Relaxed structures from a DFT study of As on F's site in AlF3 (R-3c)

They can include metastable forms and reference structures, such as a clean host or a free molecule. Learned potentials proposed many of the starting structures, and made any amorphous part.

A periodic cell (Al38AsF113), relaxed in r2SCAN:
152
Lattice="0 0 -12.4844 7.326 9.8692 4.1615 12.21 -1.4099 -4.1615" pbc="T T T"
F 12.738 -0.078 -15.493
Al 12.22 1.498 -14.551
F 11.737 2.924 -13.574
F 6.285 0.339 -13.533
F 11.129 0.511 -13.543
F 8.709 1.05 -13.499
F 13.648 1.359 -13.458
Al 4.866 -0.011 -12.479
Al 9.773 0.013 -12.485
Al 12.213 4.257 -12.474
F 3.441 -0.395 -11.464
F 8.334 3.138 -11.454
F 10.838 -1.018 -11.449
F 8.359 -0.365 -11.44
F 5.272 1.397 -11.432
F 10.185 1.409 -11.43
F 13.223 3.18 -11.438
F 5.892 3.871 -11.44
F 10.783 3.893 -11.431
F 15.658 3.94 -11.422
F 12.659 5.652 -11.439
F 15.682 7.414 -11.449
F 18.163 8.065 -11.443
Al 12.221 -1.344 -10.355
Al 4.866 2.816 -10.398
Al 9.764 2.807 -10.408
Al 14.65 2.876 -10.367
Al 12.211 7.047 -10.397
Al 17.099 7.029 -10.411
As 1.023 0.003 -9.364
F 6.901 -0.005 -9.365
F 8.751 1.733 -9.371
F 6.301 2.467 -9.361
F 4.45 4.239 -9.369
F 9.313 4.196 -9.374
F 11.191 5.934 -9.407
F 6.301 5.976 -9.381
F 16.038 6 -9.383
F 8.746 6.662 -9.387
F 11.77 8.448 -9.364
F 16.75 8.458 -9.367
F 11.711 -0.016 -9.253
F 3.832 1.793 -9.348
F 13.632 1.796 -9.339
F 11.184 2.477 -9.347
F 14.198 4.263 -9.343
F 13.623 6.732 -9.334
Al 9.763 5.586 -8.356
Al 7.324 1.399 -8.326
Al 12.204 1.427 -8.301
Al 4.873 5.638 -8.33
Al 14.642 5.658 -8.307
Al 2.418 1.558 -8.23
F 8.394 8.566 -7.623
F 8.35 0.333 -7.289
F 3.441 0.395 -7.259
F 13.237 0.354 -7.294
F 5.902 1.063 -7.277
F 7.755 2.805 -7.293
F 12.645 2.827 -7.267
F 10.779 4.521 -7.31
F 5.89 4.562 -7.296
F 15.685 4.586 -7.297
F 8.337 5.275 -7.286
F 13.216 5.314 -7.266
F 5.301 7.047 -7.309
F 10.278 6.953 -7.33
F 15.08 7.051 -7.268
F 13.231 8.8 -7.291
F 10.792 1.092 -7.226
F 2.951 2.916 -7.232
F 1.066 1.304 -6.944
Al 7.318 4.199 -6.253
Al 9.743 8.312 -6.333
Al 4.869 0.011 -6.244
Al 9.773 -0.002 -6.232
Al 12.204 4.233 -6.241
Al 14.649 8.458 -6.235
F 8.767 7.097 -5.268
F 18.525 7.38 -5.256
F 6.301 -0.342 -5.202
F 4.447 1.42 -5.196
F 9.333 1.401 -5.19
F 14.241 1.424 -5.217
F 6.308 3.112 -5.229
F 11.194 3.163 -5.206
F 3.872 3.939 -5.161
F 8.748 3.869 -5.201
F 13.647 3.903 -5.211
F 6.85 5.535 -5.153
F 11.778 5.628 -5.197
F 16.664 5.645 -5.213
F 13.629 7.395 -5.2
F 6.247 7.945 -5.189
F 11.16 8.076 -5.216
F 16.085 8.125 -5.195
F 11.197 -0.331 -5.148
Al 4.887 2.831 -4.166
Al 9.769 2.815 -4.162
Al 14.662 2.833 -4.179
Al 7.337 6.96 -4.179
Al 12.191 7.051 -4.165
Al 17.101 7.052 -4.173
F 10.823 1.734 -3.173
F 13.211 2.482 -3.173
F 7.857 8.536 -3.236
F 2.862 0 -3.121
F 7.737 0.002 -3.123
F 5.894 1.754 -3.128
F 3.467 2.488 -3.118
F 8.355 2.464 -3.102
F 5.329 4.236 -3.119
F 10.188 4.221 -3.111
F 15.067 4.238 -3.13
F 8.327 5.972 -3.072
F 13.219 5.996 -3.124
F 5.944 6.728 -3.067
F 10.769 6.698 -3.114
F 15.675 6.714 -3.122
F 12.597 8.469 -3.131
F 17.537 8.458 -3.12
Al 2.451 1.423 -2.093
Al 7.309 1.406 -2.08
Al 4.896 5.645 -2.08
Al 9.776 5.629 -2.06
Al 14.652 5.649 -2.088
F 1.406 0.382 -1.071
F 3.88 4.577 -1.052
F 16.08 5.303 -1.051
F 3.86 1.062 -1.037
F 6.887 2.817 -1.046
F 8.764 4.553 -1.029
F 13.64 4.587 -1.043
F 6.314 5.292 -1.027
F 11.202 5.346 -1.01
F 9.342 7.043 -1.031
F 14.232 7.056 -1.044
F 11.189 8.806 -1.041
F 16.081 8.799 -1.044
F 8.732 9.492 -1.009
Al 7.322 4.211 0
Al 9.775 8.447 0.01
Al 14.647 8.463 -0.004
F 3.448 3.172 1.029
F 7.747 5.617 1.033
F 5.907 7.365 0.983
F 10.791 7.386 1.037
F 13.226 8.119 1.049
F 8.352 8.098 1.05
Al 7.317 7.027 2.059
F 6.828 8.474 3.009
Al 7.336 9.802 4.11

A periodic cell (Al38AsF113, charge +2), relaxed in r2SCAN:
152
Lattice="0 0 -12.4844 7.326 9.8692 4.1615 12.21 -1.4099 -4.1615" pbc="T T T"
F 12.609 -0.065 -15.487
Al 12.141 1.514 -14.586
F 6.311 0.333 -13.552
F 11.135 0.486 -13.516
F 13.606 0.932 -13.511
F 8.722 1.071 -13.527
F 11.813 2.868 -13.521
Al 4.908 0.013 -12.511
Al 9.707 0.021 -12.475
Al 12.219 4.267 -12.448
F 5.311 1.418 -11.467
F 8.333 3.145 -11.474
F 5.895 3.913 -11.46
F 10.8 -1.033 -11.447
F 8.314 -0.354 -11.442
F 3.454 -0.314 -11.415
F 10.177 1.4 -11.437
F 3.445 3.151 -11.439
F 13.228 3.16 -11.434
F 10.781 3.884 -11.439
F 15.656 3.915 -11.426
F 12.653 5.656 -11.42
F 15.647 7.399 -11.443
F 18.129 8.072 -11.442
Al 4.91 2.841 -10.445
Al 9.752 2.805 -10.416
Al 17.039 7.014 -10.418
Al 12.206 7.062 -10.392
Al 14.641 2.896 -10.348
As 0.73 -0.002 -9.359
F 6.87 -0.008 -9.369
F 11.813 0.021 -9.379
F 3.879 1.711 -9.41
F 8.74 1.726 -9.385
F 13.639 1.763 -9.363
F 6.301 2.475 -9.377
F 11.185 2.48 -9.362
F 4.439 4.2 -9.354
F 9.299 4.197 -9.386
F 6.312 5.959 -9.373
F 11.187 5.954 -9.388
F 16.04 5.983 -9.359
F 8.756 6.699 -9.358
F 16.744 8.454 -9.364
F 14.179 4.266 -9.33
F 13.618 6.742 -9.325
F 11.751 8.459 -9.339
Al 9.759 5.569 -8.371
Al 7.313 1.398 -8.343
Al 12.204 1.441 -8.307
Al 4.875 5.627 -8.333
Al 14.623 5.661 -8.289
Al 2.618 1.537 -8.236
F 1.034 1.008 -7.387
F 3.45 0.317 -7.308
F 8.306 0.321 -7.3
F 13.202 0.347 -7.274
F 5.868 1.07 -7.3
F 10.765 1.064 -7.295
F 7.746 2.802 -7.308
F 12.637 2.832 -7.271
F 10.77 4.543 -7.298
F 5.886 4.561 -7.294
F 15.651 4.58 -7.269
F 8.337 5.297 -7.291
F 5.29 7.042 -7.299
F 10.239 6.981 -7.321
F 15.07 7.057 -7.262
F 13.197 8.8 -7.276
F 2.913 2.889 -7.237
F 13.2 5.327 -7.248
F 8.363 8.861 -7.178
Al 9.73 0.009 -6.265
Al 7.319 4.192 -6.277
Al 9.945 8.337 -6.325
Al 4.907 -0.002 -6.218
Al 12.199 4.237 -6.232
Al 19.475 8.448 -6.165
Al 14.634 8.453 -6.225
F 6.32 -0.318 -5.191
F 11.176 -0.302 -5.195
F 4.433 1.429 -5.231
F 9.323 1.423 -5.228
F 14.213 1.408 -5.188
F 6.301 3.149 -5.222
F 11.188 3.169 -5.203
F 3.862 3.931 -5.174
F 8.75 3.9 -5.228
F 13.623 3.894 -5.177
F 6.919 5.592 -5.207
F 16.648 5.623 -5.176
F 11.758 5.661 -5.199
F 18.5 7.349 -5.21
F 13.627 7.382 -5.186
F 8.724 7.521 -5.216
F 6.255 7.967 -5.216
F 16.075 8.117 -5.19
F 11.206 8.156 -5.152
Al 12.15 -1.402 -4.239
Al 4.875 2.831 -4.165
Al 9.738 2.836 -4.192
Al 14.658 2.826 -4.165
Al 7.263 6.939 -4.14
Al 12.236 7.024 -4.117
Al 17.059 7.033 -4.136
F 10.765 1.751 -3.167
F 7.732 8.525 -3.244
F 2.819 0.004 -3.121
F 7.754 0.007 -3.128
F 5.878 1.747 -3.142
F 13.235 2.45 -3.105
F 3.444 2.484 -3.123
F 8.328 2.49 -3.136
F 5.306 4.242 -3.125
F 10.186 4.232 -3.128
F 15.064 4.218 -3.105
F 13.211 5.947 -3.097
F 8.361 6.008 -3.134
F 5.884 6.719 -3.075
F 10.776 6.716 -3.118
F 15.638 6.711 -3.104
F 12.633 8.451 -3.096
F 17.516 8.456 -3.119
Al 2.435 1.426 -2.086
Al 7.309 1.421 -2.107
Al 4.859 5.625 -2.058
Al 9.791 5.633 -2.065
Al 14.65 5.633 -2.058
F 6.888 2.825 -1.062
F 8.759 4.57 -1.061
F 9.342 7.055 -1.05
F 8.741 9.509 -1.084
F 1.415 0.359 -0.997
F 3.852 1.061 -1.036
F 3.87 4.545 -1.037
F 13.653 4.569 -1.01
F 6.314 5.304 -1.046
F 11.212 5.318 -1.023
F 16.088 5.29 -1.044
F 14.222 7.053 -1.03
F 11.183 8.822 -1.04
F 16.082 8.801 -1.039
Al 7.33 4.225 -0.023
Al 9.765 8.45 0.008
Al 14.64 8.468 0.001
F 7.762 5.629 1.024
F 10.778 7.395 1.043
F 8.323 8.114 1.034
F 5.887 7.39 1.053
F 13.213 8.139 1.055
Al 7.327 7.015 2.064
F 6.93 8.432 3.137

A periodic cell (Al38AsF113, charge +4), relaxed in r2SCAN:
152
Lattice="0 0 -12.4844 7.326 9.8692 4.1615 12.21 -1.4099 -4.1615" pbc="T T T"
F 12.727 -0.125 -15.514
Al 12.243 1.371 -14.504
F 6.404 0.327 -13.568
F 8.82 1.073 -13.573
F 11.251 0.291 -13.503
F 13.703 0.987 -13.48
F 11.838 2.783 -13.489
Al 4.997 0.04 -12.587
Al 9.77 -0.033 -12.5
Al 12.239 4.231 -12.468
F 10.805 -1.121 -11.482
F 8.318 -0.352 -11.47
F 10.207 1.358 -11.453
F 8.339 3.144 -11.451
F 12.678 5.671 -11.474
F 15.708 7.408 -11.47
F 3.332 -0.231 -11.445
F 5.277 1.387 -11.437
F 3.428 3.106 -11.409
F 13.27 3.176 -11.425
F 5.883 3.869 -11.439
F 10.799 3.878 -11.432
F 15.661 3.998 -11.394
F 18.191 8.087 -11.418
Al 9.775 2.755 -10.453
Al 12.284 7.094 -10.456
Al 4.88 2.824 -10.405
Al 17.107 7.021 -10.405
Al 14.674 2.95 -10.311
F 6.847 0.004 -9.354
F 11.819 -0.016 -9.443
F 3.799 1.653 -9.359
F 8.731 1.756 -9.37
F 13.673 1.756 -9.383
F 11.196 2.474 -9.37
F 9.311 4.193 -9.385
F 11.29 5.92 -9.446
F 6.311 5.991 -9.364
F 8.744 6.776 -9.41
F 16.716 8.428 -9.376
F 6.267 2.482 -9.333
F 4.408 4.212 -9.344
F 14.159 4.289 -9.291
F 16.102 5.98 -9.328
F 13.655 6.749 -9.342
F 11.784 8.458 -9.333
Al 9.797 5.66 -8.66
Al 12.222 1.355 -8.386
Al 4.838 5.676 -8.355
Al 7.306 1.415 -8.332
Al 14.652 5.682 -8.287
Al 2.527 1.663 -8.09
F 1.07 0.999 -7.365
F 13.201 0.312 -7.29
F 3.436 0.371 -7.303
F 8.308 0.38 -7.282
F 5.874 1.128 -7.261
F 10.783 1.08 -7.331
F 12.674 2.769 -7.328
F 7.766 2.87 -7.261
F 5.843 4.562 -7.327
F 10.247 6.776 -7.294
F 5.338 7.043 -7.286
F 13.158 8.831 -7.277
F 3.035 2.981 -7.173
F 10.678 4.504 -7.159
F 15.598 4.572 -7.229
F 8.396 5.341 -7.208
F 13.131 5.321 -7.228
F 15.016 7.058 -7.233
F 8.473 8.62 -7.156
Al 9.752 0.044 -6.292
Al 12.336 4.082 -6.276
Al 7.147 4.177 -6.266
Al 4.895 0.063 -6.183
Al 14.612 8.489 -6.244
Al 9.765 5.657 -5.968
As 9.636 9.218 -5.938
F 9.368 1.535 -5.263
F 11.053 8.214 -5.308
F 6.331 -0.303 -5.206
F 11.185 -0.24 -5.204
F 14.192 1.408 -5.185
F 4.426 1.476 -5.194
F 11.262 3.175 -5.166
F 8.95 4.2 -5.236
F 6.866 5.573 -5.186
F 16.618 5.636 -5.174
F 11.423 5.693 -5.225
F 8.893 6.988 -5.18
F 13.463 7.396 -5.244
F 18.493 7.366 -5.239
F 6.408 8.041 -5.232
F 16.009 8.129 -5.19
F 6.346 3.126 -5.146
F 13.633 3.933 -5.133
F 3.899 3.992 -5.116
Al 12.135 -1.345 -4.241
Al 17.048 7.069 -4.174
Al 4.859 2.844 -4.092
Al 9.872 2.756 -4.076
Al 14.657 2.792 -4.111
Al 7.225 6.96 -4.067
Al 12.216 7.106 -4.043
F 7.808 0.051 -3.172
F 8.365 2.55 -3.18
F 7.813 8.415 -3.207
F 2.842 0.006 -3.106
F 10.829 1.658 -3.102
F 5.904 1.76 -3.11
F 13.224 2.414 -3.088
F 3.43 2.498 -3.083
F 5.306 4.247 -3.074
F 10.235 4.236 -3.119
F 15.055 4.215 -3.096
F 8.3 5.918 -3.075
F 13.167 5.95 -3.149
F 5.817 6.723 -3.077
F 10.727 6.75 -3.139
F 15.604 6.73 -3.14
F 12.586 8.538 -3.134
F 17.503 8.486 -3.145
Al 2.422 1.413 -2.076
Al 7.38 1.438 -2.118
Al 14.646 5.651 -2.079
Al 7.32 9.815 -2.102
Al 4.83 5.628 -2.017
Al 9.761 5.625 -2.01
F 6.931 2.814 -1.055
F 16.085 5.337 -1.059
F 14.221 7.084 -1.064
F 16.114 8.853 -1.059
F 8.754 9.504 -1.08
F 1.429 0.326 -0.987
F 3.873 1.057 -1.031
F 3.846 4.535 -1.003
F 8.765 4.552 -1.014
F 13.645 4.577 -1.049
F 6.294 5.304 -1.012
F 11.217 5.289 -1.043
F 9.363 7.05 -1.026
F 11.196 8.842 -1.039
Al 7.314 4.22 0.005
Al 9.766 8.473 0.009
Al 14.694 8.488 -0.021
F 5.838 7.417 1.042
F 8.31 8.129 1.018
F 13.268 8.185 1.043
F 7.732 5.636 1.053
F 10.801 7.416 1.054
Al 7.263 7.072 2.023
F 6.921 8.473 3.142

A periodic cell (Al38AsF113, charge -1, atomic moments summing to 0.5 μB), relaxed in r2SCAN:
152
Lattice="0 0 -12.4844 7.326 9.8692 4.1615 12.21 -1.4099 -4.1615" pbc="T T T"
F 12.618 0.086 -15.721
Al 12.241 1.465 -14.57
F 11.729 2.914 -13.576
F 6.296 0.342 -13.529
F 11.13 0.507 -13.546
F 8.713 1.054 -13.498
F 13.667 1.423 -13.469
Al 4.87 -0.015 -12.487
Al 9.789 0.01 -12.488
Al 12.208 4.239 -12.489
F 10.829 -1.023 -11.444
F 8.365 -0.364 -11.44
F 5.273 1.396 -11.432
F 10.184 1.413 -11.432
F 8.33 3.146 -11.444
F 13.215 3.182 -11.432
F 5.89 3.872 -11.443
F 10.779 3.893 -11.433
F 15.657 3.938 -11.426
F 12.651 5.641 -11.447
F 15.686 7.413 -11.447
F 18.153 8.073 -11.446
Al 12.236 -1.372 -10.379
Al 4.865 2.818 -10.395
Al 9.766 2.808 -10.407
Al 14.649 2.861 -10.379
Al 12.209 7.037 -10.408
Al 17.116 7.035 -10.404
As 1.122 0.002 -9.362
F 6.902 0.001 -9.369
F 8.755 1.737 -9.365
F 6.319 2.48 -9.367
F 11.19 2.478 -9.355
F 9.323 4.197 -9.37
F 4.461 4.255 -9.376
F 14.208 4.257 -9.352
F 11.192 5.936 -9.406
F 6.306 5.982 -9.369
F 16.039 5.998 -9.386
F 8.749 6.654 -9.397
F 11.796 8.448 -9.392
F 16.739 8.458 -9.365
F 11.707 -0.023 -9.256
F 3.878 1.817 -9.32
F 13.635 1.802 -9.332
F 13.623 6.717 -9.346
Al 7.323 1.408 -8.325
Al 12.201 1.411 -8.312
Al 2.406 1.534 -8.251
Al 4.875 5.644 -8.326
Al 9.761 5.597 -8.348
Al 14.646 5.651 -8.313
Al 7.351 9.832 -8.348
F 8.383 8.541 -7.652
F 8.344 0.343 -7.288
F 13.235 0.354 -7.292
F 5.912 1.067 -7.272
F 7.748 2.816 -7.29
F 12.636 2.82 -7.275
F 10.777 4.521 -7.308
F 5.884 4.563 -7.291
F 15.666 4.572 -7.292
F 8.327 5.274 -7.296
F 13.21 5.309 -7.28
F 5.299 7.047 -7.304
F 10.268 6.954 -7.325
F 15.079 7.045 -7.272
F 13.246 8.799 -7.3
F 10.793 9.442 -7.339
F 3.467 0.421 -7.227
F 10.779 1.102 -7.238
F 2.944 2.912 -7.242
F 1.058 1.327 -6.914
Al 9.732 8.331 -6.314
Al 4.872 0.011 -6.24
Al 9.771 0.001 -6.236
Al 7.316 4.217 -6.242
Al 12.204 4.225 -6.246
Al 14.653 8.459 -6.24
F 8.784 7.033 -5.26
F 11.182 -0.361 -5.202
F 6.306 -0.347 -5.201
F 4.467 1.413 -5.173
F 9.333 1.405 -5.19
F 14.244 1.423 -5.215
F 6.307 3.12 -5.221
F 11.192 3.161 -5.211
F 3.874 3.93 -5.165
F 8.751 3.873 -5.204
F 13.658 3.902 -5.23
F 6.843 5.545 -5.152
F 11.792 5.612 -5.192
F 16.662 5.646 -5.214
F 13.644 7.389 -5.2
F 18.509 7.412 -5.201
F 6.247 7.949 -5.184
F 11.205 8.051 -5.247
F 16.074 8.122 -5.195
Al 4.886 2.828 -4.159
Al 9.768 2.821 -4.159
Al 14.652 2.832 -4.174
Al 7.359 6.994 -4.159
Al 12.191 7.049 -4.171
Al 17.097 7.053 -4.168
F 13.201 2.54 -3.172
F 2.879 -0.003 -3.119
F 7.741 0.003 -3.121
F 5.896 1.754 -3.117
F 10.788 1.78 -3.141
F 3.458 2.488 -3.12
F 8.339 2.478 -3.106
F 5.314 4.219 -3.107
F 10.189 4.234 -3.118
F 15.075 4.246 -3.135
F 8.313 5.921 -3.068
F 13.216 5.993 -3.121
F 5.905 6.678 -3.103
F 10.767 6.702 -3.118
F 15.664 6.713 -3.125
F 12.602 8.469 -3.133
F 17.503 8.46 -3.12
F 7.733 8.375 -3.007
Al 2.449 1.417 -2.09
Al 7.317 1.408 -2.076
Al 4.89 5.641 -2.081
Al 9.768 5.633 -2.067
Al 14.649 5.646 -2.089
F 1.419 0.361 -1.092
F 3.87 1.071 -1.042
F 6.896 2.82 -1.04
F 3.878 4.577 -1.044
F 8.773 4.552 -1.013
F 13.643 4.583 -1.044
F 6.312 5.29 -1.028
F 11.201 5.343 -1.018
F 16.078 5.306 -1.049
F 9.345 7.043 -1.032
F 14.236 7.053 -1.041
F 11.198 8.794 -1.038
F 16.071 8.805 -1.046
F 8.745 9.512 -0.987
Al 7.322 4.22 0.004
Al 9.774 8.451 0.007
Al 14.653 8.462 -0.001
F 3.443 3.175 1.035
F 7.735 5.625 1.039
F 5.892 7.36 0.997
F 10.788 7.378 1.032
F 8.352 8.096 1.05
F 13.232 8.105 1.04
Al 7.313 7.045 2.07
F 6.824 8.484 3.012

A periodic cell (Al38AsF113, charge +1, atomic moments summing to 0.6 μB), relaxed in r2SCAN:
152
Lattice="0 0 -12.4844 7.326 9.8692 4.1615 12.21 -1.4099 -4.1615" pbc="T T T"
F 12.703 -0.103 -15.448
Al 12.191 1.515 -14.557
F 11.774 2.912 -13.552
F 6.294 0.337 -13.54
F 11.125 0.517 -13.531
F 8.712 1.059 -13.509
F 13.63 1.191 -13.459
Al 4.884 -0.001 -12.489
Al 9.743 0.021 -12.478
Al 12.221 4.267 -12.459
F 8.337 3.141 -11.461
F 10.829 -1.016 -11.448
F 3.447 -0.352 -11.419
F 8.341 -0.361 -11.441
F 5.29 1.405 -11.443
F 10.183 1.408 -11.429
F 13.232 3.169 -11.441
F 5.897 3.887 -11.445
F 10.789 3.891 -11.431
F 15.661 3.932 -11.423
F 12.663 5.656 -11.426
F 15.67 7.409 -11.446
F 18.157 8.062 -11.44
Al 4.885 2.826 -10.418
Al 9.762 2.81 -10.408
Al 14.651 2.885 -10.361
Al 17.073 7.02 -10.415
Al 12.21 7.056 -10.392
Al 12.197 -1.363 -10.338
As 0.823 -0.001 -9.362
F 6.892 -0.007 -9.365
F 3.833 1.747 -9.386
F 8.747 1.734 -9.375
F 13.636 1.775 -9.361
F 6.294 2.465 -9.362
F 4.442 4.214 -9.357
F 9.308 4.202 -9.377
F 11.19 5.944 -9.399
F 6.308 5.962 -9.38
F 16.037 5.993 -9.375
F 8.749 6.688 -9.359
F 16.758 8.456 -9.365
F 11.754 0.008 -9.302
F 11.188 2.485 -9.349
F 14.192 4.262 -9.336
F 13.622 6.738 -9.328
F 11.759 8.453 -9.346
Al 9.766 5.582 -8.358
Al 7.323 1.396 -8.331
Al 12.208 1.44 -8.301
Al 4.877 5.631 -8.332
Al 14.636 5.66 -8.298
Al 2.508 1.554 -8.228
F 8.398 8.675 -7.457
F 8.337 0.329 -7.29
F 3.446 0.355 -7.302
F 13.226 0.355 -7.286
F 5.888 1.067 -7.287
F 7.756 2.804 -7.302
F 12.65 2.835 -7.27
F 10.778 4.53 -7.303
F 5.893 4.559 -7.296
F 15.679 4.588 -7.287
F 8.342 5.289 -7.28
F 13.212 5.322 -7.257
F 5.299 7.043 -7.307
F 10.281 6.965 -7.322
F 15.078 7.055 -7.264
F 13.215 8.8 -7.281
F 10.786 1.084 -7.249
F 2.955 2.908 -7.235
F 1.07 1.196 -7.107
Al 7.323 4.192 -6.264
Al 9.834 8.321 -6.331
Al 4.886 0.007 -6.234
Al 9.762 0.003 -6.243
Al 12.205 4.239 -6.236
Al 14.644 8.456 -6.231
F 8.749 7.266 -5.264
F 6.31 -0.331 -5.198
F 11.196 -0.321 -5.157
F 4.438 1.427 -5.217
F 9.337 1.409 -5.203
F 14.23 1.42 -5.205
F 6.307 3.124 -5.228
F 11.197 3.171 -5.202
F 3.87 3.938 -5.164
F 8.753 3.881 -5.211
F 13.638 3.903 -5.193
F 6.884 5.55 -5.173
F 16.666 5.639 -5.2
F 11.766 5.651 -5.201
F 13.621 7.394 -5.198
F 18.521 7.371 -5.246
F 6.245 7.94 -5.2
F 11.163 8.123 -5.176
F 16.083 8.121 -5.193
Al 4.885 2.832 -4.166
Al 9.762 2.824 -4.173
Al 14.665 2.832 -4.176
Al 7.312 6.943 -4.169
Al 17.09 7.045 -4.159
Al 12.21 7.042 -4.143
F 7.821 8.563 -3.278
F 10.814 1.74 -3.174
F 2.849 0.003 -3.12
F 7.747 0.005 -3.124
F 5.889 1.751 -3.136
F 3.461 2.489 -3.119
F 8.35 2.473 -3.114
F 13.229 2.462 -3.142
F 5.324 4.241 -3.125
F 10.191 4.226 -3.115
F 15.068 4.229 -3.119
F 8.35 5.995 -3.099
F 13.22 5.977 -3.114
F 5.936 6.728 -3.066
F 10.774 6.707 -3.113
F 15.665 6.712 -3.117
F 12.613 8.464 -3.117
F 17.536 8.458 -3.119
Al 2.447 1.426 -2.091
Al 7.309 1.411 -2.091
Al 4.888 5.638 -2.071
Al 9.787 5.632 -2.058
Al 14.656 5.644 -2.077
F 6.89 2.821 -1.054
F 16.088 5.294 -1.051
F 1.412 0.375 -1.042
F 3.853 1.062 -1.028
F 3.879 4.567 -1.048
F 8.766 4.56 -1.042
F 13.65 4.582 -1.029
F 6.319 5.296 -1.033
F 11.211 5.34 -1.012
F 9.343 7.05 -1.038
F 14.235 7.057 -1.038
F 11.184 8.816 -1.046
F 16.087 8.801 -1.039
F 8.738 9.498 -1.036
Al 7.329 4.216 -0.008
Al 9.773 8.449 0.012
Al 14.646 8.468 -0.001
F 3.45 3.164 1.034
F 7.762 5.619 1.033
F 5.905 7.374 1.008
F 10.789 7.391 1.04
F 8.344 8.103 1.047
F 13.223 8.129 1.053
Al 7.325 7.017 2.061
F 6.87 8.449 3.061
Al 7.313 9.822 4.096

A periodic cell (Al38AsF113, charge +3, atomic moments summing to 0.6 μB), relaxed in r2SCAN:
152
Lattice="0 0 -12.4844 7.326 9.8692 4.1615 12.21 -1.4099 -4.1615" pbc="T T T"
F 12.637 -0.006 -15.583
Al 12.225 1.392 -14.514
F 6.351 0.324 -13.541
F 11.226 0.31 -13.499
F 13.688 1.016 -13.503
F 8.784 1.066 -13.549
F 11.808 2.798 -13.487
Al 4.939 0.024 -12.535
Al 9.756 -0.035 -12.495
Al 12.222 4.234 -12.469
F 10.79 -1.124 -11.478
F 8.31 -0.359 -11.461
F 12.654 5.671 -11.469
F 3.377 -0.245 -11.439
F 5.294 1.406 -11.442
F 10.194 1.359 -11.448
F 3.427 3.121 -11.409
F 8.319 3.13 -11.445
F 13.239 3.177 -11.423
F 5.879 3.888 -11.44
F 10.777 3.879 -11.428
F 15.644 3.953 -11.419
F 15.661 7.385 -11.446
F 18.088 8.126 -11.444
Al 4.885 2.83 -10.406
Al 9.757 2.754 -10.449
Al 17.096 7.024 -10.409
Al 12.259 7.089 -10.443
Al 14.656 2.902 -10.342
F 11.807 -0.019 -9.448
F 8.733 1.745 -9.36
F 13.646 1.755 -9.377
F 11.177 2.475 -9.368
F 4.418 4.231 -9.364
F 9.278 4.198 -9.388
F 11.258 5.912 -9.437
F 6.3 5.997 -9.365
F 8.717 6.792 -9.396
F 16.7 8.417 -9.358
F 6.852 -0.009 -9.347
F 3.865 1.717 -9.343
F 6.296 2.494 -9.342
F 14.176 4.265 -9.311
F 16.098 5.971 -9.33
F 13.638 6.726 -9.346
F 11.77 8.441 -9.321
Al 9.759 5.664 -8.648
Al 12.201 1.353 -8.381
Al 4.825 5.675 -8.362
Al 7.3 1.402 -8.329
Al 14.646 5.662 -8.298
Al 2.517 1.573 -8.184
F 1.057 0.97 -7.384
F 3.458 0.348 -7.297
F 13.193 0.32 -7.3
F 8.301 0.365 -7.274
F 5.875 1.124 -7.251
F 10.763 1.065 -7.332
F 12.644 2.769 -7.314
F 7.752 2.853 -7.257
F 5.831 4.554 -7.33
F 10.209 6.756 -7.278
F 5.308 7.038 -7.291
F 15.019 7.045 -7.251
F 13.165 8.815 -7.262
F 8.285 8.858 -7.291
F 2.947 2.911 -7.202
F 10.649 4.47 -7.171
F 15.588 4.557 -7.233
F 8.362 5.317 -7.197
F 13.125 5.302 -7.246
Al 9.745 0.022 -6.277
Al 12.314 4.092 -6.259
Al 7.126 4.155 -6.259
Al 4.898 0.056 -6.166
Al 14.613 8.468 -6.237
Al 9.764 5.613 -5.964
As 9.624 9.116 -5.934
F 9.345 1.513 -5.252
F 11.428 5.649 -5.253
F 6.408 8.01 -5.252
F 11.165 -0.256 -5.207
F 14.187 1.422 -5.183
F 4.403 1.458 -5.178
F 6.327 3.085 -5.15
F 11.238 3.162 -5.158
F 8.917 4.14 -5.248
F 6.802 5.519 -5.157
F 16.607 5.636 -5.185
F 13.571 7.348 -5.198
F 18.498 7.359 -5.24
F 16.039 8.134 -5.207
F 6.326 -0.263 -5.145
F 13.628 3.933 -5.138
F 3.887 3.954 -5.147
F 8.855 6.796 -5.079
F 11.295 8.279 -5.087
Al 12.133 -1.356 -4.21
Al 17.046 7.064 -4.182
Al 4.842 2.829 -4.092
Al 9.827 2.755 -4.077
Al 14.647 2.8 -4.106
Al 7.225 6.924 -4.069
Al 12.234 7.176 -4.031
F 8.325 2.529 -3.17
F 13.156 5.954 -3.15
F 7.793 8.392 -3.208
F 2.835 0.014 -3.115
F 7.792 0.028 -3.128
F 10.782 1.703 -3.07
F 5.877 1.75 -3.093
F 3.413 2.505 -3.081
F 13.205 2.47 -3.084
F 5.292 4.24 -3.085
F 10.184 4.245 -3.133
F 15.054 4.229 -3.1
F 5.798 6.717 -3.087
F 10.74 6.723 -3.12
F 15.602 6.735 -3.142
F 17.493 8.47 -3.141
F 8.233 5.892 -2.986
F 12.701 8.505 -3.003
Al 2.406 1.417 -2.071
Al 7.342 1.419 -2.09
Al 14.626 5.662 -2.085
Al 7.318 9.809 -2.116
Al 4.823 5.624 -2.023
Al 9.75 5.629 -2.007
F 16.067 5.341 -1.061
F 14.208 7.088 -1.058
F 8.749 9.504 -1.087
F 1.391 0.355 -1.037
F 3.855 1.055 -1.033
F 6.913 2.817 -1.048
F 3.844 4.539 -1
F 8.778 4.537 -0.987
F 13.634 4.584 -1.045
F 6.291 5.301 -1.02
F 11.206 5.287 -1.04
F 9.354 7.05 -1.013
F 11.193 8.832 -1.021
F 16.091 8.84 -1.045
Al 7.31 4.223 0.008
Al 9.755 8.477 0.013
Al 14.675 8.483 0
F 5.827 7.388 1.014
F 8.293 8.136 1.013
F 13.239 8.174 1.048
F 7.728 5.642 1.06
F 10.775 7.413 1.069
Al 7.242 7.089 2.025
F 6.854 8.495 3.093
